Relaxed structures: Cd5S3Se2

In Cd5S3Se2, one Se atom in 6 (site 1 of 2) was replaced by P, As or Te. All runs used one cell of 30 atoms, in which the atoms and the lattice relaxed.

Cd5S3Se2 (Cm), relaxed in PBEsol (GPAW):
{"group": "Cm", "cell": {"a": 7.246, "b": 4.183, "c": 17.269, "beta": 98.07}, "sites": [["Cd", "2a", 0.1011, 0.5, 0.8031], ["Cd", "2a", 0.2034, 0, 0.6102], ["Cd", "2a", 0.3001, 0.5, 0.4004], ["Cd", "2a", 0.3968, 0, 0.1901], ["Cd", "2a", 0.499, 0.5, 0.9966], ["S", "2a", 0.0481, 0, 0.1442], ["S", "2a", 0.1503, 0.5, 0.9507], ["S", "2a", 0.2524, 0, 0.7573], ["Se", "2a", 0.3512, 0.5, 0.5535], ["Se", "2a", 0.4478, 0, 0.3438]]}

P substituting for Se (site 1 of 2) in Cd5S3Se2 (Cm), 1 in 6, spin-polarized, relaxed in PBEsol (GPAW):
30
Lattice="6.24 -3.6027 -0.0052 -6.2416 -3.6055 0.0026 2.0907 -1.2071 -17.1315" pbc="T T T"
Cd 0.01 -4.812 -17.093
Cd 4.167 -4.809 -17.096
Cd 2.091 -1.207 -17.093
S 2.09 -6.013 -16.283
S 0.01 -2.409 -16.285
S 4.171 -2.408 -16.283
Cd 2.089 -6.012 -13.766
Cd 0.01 -2.409 -13.769
Cd 4.17 -2.408 -13.766
S -2.069 -3.61 -12.958
S 2.089 -3.609 -12.959
S 6.251 -3.61 -12.964
Cd 6.248 -3.626 -10.453
Cd -2.057 -3.6 -10.448
Cd 2.07 -3.598 -10.449
Se -4.14 -4.804 -9.451
Se 0.008 -4.825 -9.454
Se 4.157 -4.803 -9.458
Cd 4.269 -4.868 -6.829
Cd -0.001 -4.683 -6.824
Cd 1.974 -1.263 -6.824
Se 2.083 -6.007 -5.921
P 0.004 -2.405 -5.859
Se 4.163 -2.405 -5.921
Cd -0.003 -2.401 -3.371
Cd 2.078 -6.006 -3.275
Cd 4.159 -2.402 -3.275
S -2.076 -3.602 -2.475
S 2.074 -3.6 -2.479
S 6.24 -3.608 -2.48

As substituting for Se (site 1 of 2) in Cd5S3Se2 (Cm), 1 in 6, spin-polarized, relaxed in PBEsol (GPAW):
30
Lattice="6.2492 -3.608 -0.0043 -6.2512 -3.6114 0.0022 2.092 -1.2078 -17.2037" pbc="T T T"
Cd 4.177 -4.819 -17.15
Cd -4.159 -4.811 -17.145
Cd 0 -4.823 -17.148
S 2.09 -6.015 -16.342
S 0.013 -2.414 -16.348
S 4.17 -2.413 -16.342
Cd 2.09 -6.019 -13.824
Cd 0.009 -2.412 -13.832
Cd 4.173 -2.411 -13.824
S -2.073 -3.614 -13.024
S 2.089 -3.613 -13.02
S 6.258 -3.616 -13.029
Cd -2.06 -3.605 -10.514
Cd 2.071 -3.602 -10.509
Cd 6.257 -3.631 -10.518
Se -4.145 -4.808 -9.521
Se 0.005 -4.836 -9.523
Se 4.16 -4.809 -9.528
Cd 4.224 -4.846 -6.907
Cd -0.003 -4.75 -6.9
Cd 2.027 -1.232 -6.9
Se 2.087 -6.014 -5.931
As 0.005 -2.41 -5.86
Se 4.167 -2.411 -5.931
Cd 2.082 -6.015 -3.275
Cd -0.003 -2.405 -3.291
Cd 4.165 -2.406 -3.275
S -0.001 -7.21 -2.462
S -2.093 -3.616 -2.46
S 2.089 -3.613 -2.463

Te substituting for Se (site 1 of 2) in Cd5S3Se2 (Cm), 1 in 6, relaxed in PBEsol (GPAW):
30
Lattice="6.3028 -3.6389 -0.002 -6.3026 -3.6386 0.001 2.1049 -1.2153 -17.1793" pbc="T T T"
Cd -0.007 -4.861 -17.093
Cd 4.214 -4.859 -17.094
Cd -4.197 -4.841 -17.092
S 2.105 -6.058 -16.318
S 0.011 -2.432 -16.326
S 4.198 -2.432 -16.318
Cd 2.104 -6.065 -13.793
Cd 0.005 -2.429 -13.804
Cd 4.203 -2.429 -13.793
S -2.094 -3.639 -13.026
S 2.101 -3.639 -13.021
S 6.306 -3.645 -13.028
Cd -2.091 -3.635 -10.509
Cd 2.095 -3.636 -10.505
Cd 6.305 -3.649 -10.511
Se 0.001 -4.868 -9.554
Se -4.187 -4.845 -9.553
Se 4.193 -4.846 -9.555
Cd 0.002 -4.967 -6.939
Cd -4.101 -4.795 -6.938
Cd 4.106 -4.796 -6.94
Se 2.103 -6.066 -5.889
Te 0.003 -2.427 -5.913
Se 4.204 -2.428 -5.889
Cd 2.102 -6.065 -3.247
Cd 4.202 -2.427 -3.247
Cd 0 -2.426 -3.148
S 0.001 -7.26 -2.439
S -2.116 -3.649 -2.438
S 2.117 -3.648 -2.439
